Relaxed structures: Rh3Pt4Pd

In Rh3Pt4Pd, one Rh atom in 12 (next to 8 Pt and 4 Rh) was replaced by Ru or Ag. All runs used one cell of 32 atoms, in which the atoms and the lattice relaxed.

Rh3Pt4Pd (C2/m), relaxed in r2SCAN:
{"group": "C2/m", "cell": {"a": 5.485, "b": 5.48, "c": 8.259, "beta": 109.31}, "sites": [["Pd", "2b", 0, 0.5, 0], ["Pt", "8j", 0.1232, 0.2499, 0.7463], ["Rh", "2a", 0, 0, 0], ["Rh", "4i", 0.2493, 0, 0.4986]]}

Rh3Pt4Pd (C2/m), relaxed in PBEsol:
{"group": "C2/m", "cell": {"a": 5.455, "b": 5.451, "c": 8.202, "beta": 109.35}, "sites": [["Pd", "2b", 0, 0.5, 0], ["Pt", "8j", 0.1234, 0.2499, 0.7467], ["Rh", "2a", 0, 0, 0], ["Rh", "4i", 0.2495, 0, 0.4989]]}

Rh3Pt4Pd (C2/m), relaxed in r2SCAN+D3(BJ):
{"group": "C2/m", "cell": {"a": 5.459, "b": 5.454, "c": 8.22, "beta": 109.31}, "sites": [["Pd", "2b", 0, 0.5, 0], ["Pt", "8j", 0.1233, 0.2499, 0.7465], ["Rh", "2a", 0, 0, 0], ["Rh", "4i", 0.2493, 0, 0.4987]]}

Rh3Pt4Pd (C2/m), relaxed in HSE06:
{"group": "C2/m", "cell": {"a": 5.459, "b": 5.453, "c": 8.234, "beta": 109.2}, "sites": [["Pd", "2b", 0, 0.5, 0], ["Pt", "8j", 0.1226, 0.2498, 0.7451], ["Rh", "2a", 0, 0, 0], ["Rh", "4i", 0.2491, 0, 0.498]]}

Ru substituting for Rh (next to 8 Pt and 4 Rh) in Rh3Pt4Pd (C2/m), 1 in 12, relaxed in r2SCAN:
32
Lattice="-7.7494 -0.003 0.0037 0.003 7.7494 -0.0037 1.9418 1.9418 -7.7976" pbc="T T T"
Rh 1.941 1.941 -7.792
Pd 0.004 7.751 -7.787
Pt -3.869 1.939 -5.815
Pt 0.001 1.941 -5.811
Pt -5.807 3.877 -5.815
Pt -1.933 3.885 -5.816
Pt -3.862 5.814 -5.816
Pt -0.004 5.815 -5.812
Pt -5.806 7.748 -5.811
Pt -1.932 7.743 -5.812
Rh -5.81 1.936 -3.905
Rh -1.933 1.937 -3.907
Rh -3.853 3.894 -3.894
Rh -0.014 3.894 -3.89
Rh -5.809 5.813 -3.907
Ru -1.931 5.815 -3.902
Rh -3.853 7.733 -3.89
Rh -0.013 7.733 -3.886
Pt -3.872 1.939 -1.989
Pt 0 1.939 -1.984
Pt -5.807 3.875 -1.989
Pt -1.936 3.884 -1.985
Pt -3.862 5.811 -1.985
Pt -0.007 5.812 -1.979
Pt -5.808 7.746 -1.984
Pt -1.934 7.739 -1.979
Pd -5.809 1.937 -0.004
Pd -1.939 1.938 -0.003
Rh -3.873 3.874 -0.01
Rh 0.001 3.875 -0.005
Pd -5.808 5.808 -0.003
Rh -3.872 7.747 -0.005

Ru substituting for Rh (next to 8 Pt and 4 Rh) in Rh3Pt4Pd (C2/m), 1 in 12, relaxed in PBEsol:
32
Lattice="-7.7074 -0.003 0.0032 0.003 7.7074 -0.0032 1.9308 1.9308 -7.7437" pbc="T T T"
Rh 1.93 1.93 -7.739
Pd 0.004 7.709 -7.735
Pt -3.849 1.928 -5.778
Pt 0.001 1.93 -5.775
Pt -5.776 3.856 -5.778
Pt -1.922 3.862 -5.778
Pt -3.842 5.782 -5.778
Pt -0.003 5.783 -5.775
Pt -5.775 7.706 -5.775
Pt -1.921 7.702 -5.775
Rh -5.779 1.925 -3.877
Rh -1.923 1.927 -3.879
Rh -3.834 3.87 -3.868
Rh -0.012 3.871 -3.864
Rh -5.778 5.781 -3.879
Ru -1.922 5.783 -3.875
Rh -3.834 7.692 -3.864
Rh -0.012 7.693 -3.861
Pt -3.851 1.929 -1.971
Pt 0 1.928 -1.966
Pt -5.776 3.853 -1.971
Pt -1.926 3.862 -1.968
Pt -3.842 5.779 -1.968
Pt -0.006 5.781 -1.963
Pt -5.777 7.704 -1.966
Pt -1.924 7.698 -1.963
Pd -5.778 1.926 -0.003
Pd -1.928 1.928 -0.003
Rh -3.852 3.853 -0.008
Rh 0.001 3.854 -0.004
Pd -5.777 5.777 -0.003
Rh -3.851 7.706 -0.004

Ru substituting for Rh (next to 8 Pt and 4 Rh) in Rh3Pt4Pd (C2/m), 1 in 12, relaxed in HSE06:
32
Lattice="-7.7115 -0.003 0.0068 0.003 7.7115 -0.0068 1.9354 1.9354 -7.7813" pbc="T T T"
Pd 0.004 7.713 -7.774
Rh 1.937 9.646 -7.786
Pt -3.848 1.932 -5.793
Pt 0.004 1.934 -5.789
Pt -5.776 3.861 -5.793
Pt -1.92 3.867 -5.79
Pt -3.841 5.788 -5.79
Pt 0 5.789 -5.788
Pt -5.774 7.713 -5.789
Pt -1.919 7.708 -5.788
Rh -5.781 1.927 -3.898
Rh -1.921 1.927 -3.898
Rh -3.827 3.882 -3.882
Rh -0.016 3.88 -3.877
Rh -5.781 5.788 -3.898
Ru -1.919 5.79 -3.901
Rh -3.829 7.693 -3.877
Rh -0.016 7.692 -3.872
Pt -3.853 1.932 -2
Pt 0 1.931 -1.988
Pt -5.776 3.856 -2
Pt -1.927 3.865 -1.992
Pt -3.844 5.781 -1.992
Pt -0.006 5.783 -1.981
Pt -5.777 7.709 -1.988
Pt -1.926 7.702 -1.981
Pd -5.778 1.931 -0.004
Pd -1.933 1.932 -0.002
Rh -3.854 3.855 -0.012
Rh 0 3.856 -0.013
Pd -5.777 5.775 -0.002
Rh -3.853 7.708 -0.013

Ag substituting for Rh (next to 8 Pt and 4 Rh) in Rh3Pt4Pd (C2/m), 1 in 12, relaxed in r2SCAN:
32
Lattice="-7.7625 -0.0036 0.0021 0.0036 7.7625 -0.0021 1.9436 1.9436 -7.8246" pbc="T T T"
Rh -5.817 1.942 -7.819
Pd 0.009 3.879 -7.798
Rh -1.938 5.821 -7.808
Pd -3.88 7.768 -7.798
Pt -0.003 1.942 -5.85
Pt -1.941 3.867 -5.854
Pt -3.892 5.818 -5.854
Pt 0.019 5.825 -5.86
Pt -5.817 7.756 -5.85
Pt -1.933 7.778 -5.86
Pt -3.874 1.945 -5.842
Pt -5.814 3.885 -5.842
Rh -5.819 1.94 -3.919
Rh -1.94 1.942 -3.925
Rh -3.912 3.847 -3.886
Rh 0.036 3.849 -3.905
Rh -5.817 5.819 -3.925
Ag -1.939 5.82 -3.913
Rh -3.909 7.795 -3.905
Rh 0.038 7.797 -3.917
Pt -3.877 1.937 -1.967
Pt -0.002 1.936 -1.981
Pt -5.821 3.882 -1.967
Pt -1.937 3.86 -1.963
Pt -3.899 5.822 -1.963
Pt 0.024 5.827 -1.976
Pt -5.823 7.757 -1.981
Pt -1.931 7.782 -1.976
Pd -5.825 1.934 0
Rh 0.003 3.88 -0.036
Pd -1.934 5.825 -0.015
Rh -3.879 7.762 -0.036

Ag substituting for Rh (next to 8 Pt and 4 Rh) in Rh3Pt4Pd (C2/m), 1 in 12, relaxed in PBEsol:
32
Lattice="-7.7206 -0.0032 0.002 0.0032 7.7206 -0.002 1.933 1.933 -7.7652" pbc="T T T"
Rh -5.786 1.932 -7.76
Rh -1.927 5.79 -7.752
Pd 0.008 3.859 -7.742
Pd -3.858 7.725 -7.742
Pt -3.854 1.935 -5.801
Pt -0.002 1.932 -5.808
Pt -1.93 3.847 -5.811
Pt -5.783 3.863 -5.801
Pt -3.87 5.787 -5.811
Pt 0.018 5.793 -5.817
Pt -5.786 7.715 -5.808
Pt -1.924 7.735 -5.817
Rh -5.788 1.93 -3.889
Rh -1.929 1.931 -3.893
Rh -3.889 3.828 -3.86
Rh 0.033 3.831 -3.877
Rh -5.786 5.788 -3.893
Ag -1.928 5.789 -3.883
Rh -3.887 7.751 -3.877
Rh 0.036 7.753 -3.887
Pt -3.856 1.927 -1.952
Pt -0.002 1.926 -1.963
Pt -5.79 3.861 -1.952
Pt 0.022 5.795 -1.958
Pt -5.791 7.715 -1.963
Pt -1.922 7.74 -1.958
Pt -1.927 3.84 -1.947
Pt -3.877 5.791 -1.947
Pd -5.793 1.924 -0.001
Rh 0.002 3.859 -0.03
Pd -1.924 5.793 -0.014
Rh -3.859 7.72 -0.03

Ag substituting for Rh (next to 8 Pt and 4 Rh) in Rh3Pt4Pd (C2/m), 1 in 12, relaxed in r2SCAN+D3(BJ):
32
Lattice="-7.7266 -0.0035 0.0024 0.0035 7.7266 -0.0024 1.9349 1.9349 -7.7843" pbc="T T T"
Rh -5.79 1.933 -7.778
Pd 0.009 3.862 -7.759
Rh -1.928 5.795 -7.768
Pd -3.861 7.732 -7.759
Pt -3.856 1.936 -5.813
Pt -0.002 1.933 -5.821
Pt -5.787 3.867 -5.813
Pt -1.931 3.85 -5.825
Pt -3.873 5.792 -5.825
Pt 0.018 5.798 -5.83
Pt -5.79 7.721 -5.821
Pt -1.925 7.741 -5.83
Rh -5.792 1.931 -3.899
Rh -1.931 1.933 -3.905
Rh -3.892 3.831 -3.866
Rh 0.034 3.834 -3.885
Rh -5.79 5.793 -3.905
Ag -1.93 5.793 -3.894
Rh -3.889 7.757 -3.885
Rh 0.036 7.759 -3.897
Pt -3.858 1.928 -1.957
Pt -0.002 1.927 -1.97
Pt -1.928 3.843 -1.952
Pt -5.795 3.865 -1.957
Pt -3.88 5.796 -1.952
Pt 0.022 5.801 -1.965
Pt -5.796 7.721 -1.97
Pt -1.923 7.745 -1.965
Pd -5.798 1.925 0
Rh 0.003 3.862 -0.034
Pd -1.925 5.798 -0.015
Rh -3.861 7.726 -0.034

Ag substituting for Rh (next to 8 Pt and 4 Rh) in Rh3Pt4Pd (C2/m), 1 in 12, relaxed in HSE06:
32
Lattice="-7.7251 -0.0059 0.0035 0.0059 7.7251 -0.0035 1.9363 1.9363 -7.8121" pbc="T T T"
Rh -5.785 1.934 -7.805
Pd 0.017 3.858 -7.784
Rh -1.928 5.791 -7.792
Pd -3.862 7.737 -7.784
Pt -3.853 1.936 -5.823
Pt -0.002 1.932 -5.833
Pt -1.927 3.848 -5.842
Pt -5.783 3.866 -5.823
Pt -3.871 5.792 -5.842
Pt 0.023 5.799 -5.847
Pt -5.787 7.718 -5.833
Pt -1.92 7.742 -5.847
Rh -5.787 1.932 -3.919
Rh -1.933 1.938 -3.926
Rh -3.893 3.826 -3.872
Rh 0.042 3.83 -3.898
Rh -5.781 5.786 -3.926
Ag -1.93 5.789 -3.908
Rh -3.89 7.761 -3.898
Rh 0.041 7.761 -3.911
Pt -3.857 1.926 -1.966
Pt -0.002 1.924 -1.99
Pt -1.922 3.839 -1.959
Pt -5.794 3.863 -1.966
Pt -3.88 5.797 -1.959
Pt 0.026 5.8 -1.981
Pt -5.795 7.717 -1.99
Pt -1.919 7.746 -1.981
Pd -5.802 1.918 0.002
Rh 0.006 3.859 -0.04
Pd -1.92 5.799 -0.014
Rh -3.86 7.725 -0.04
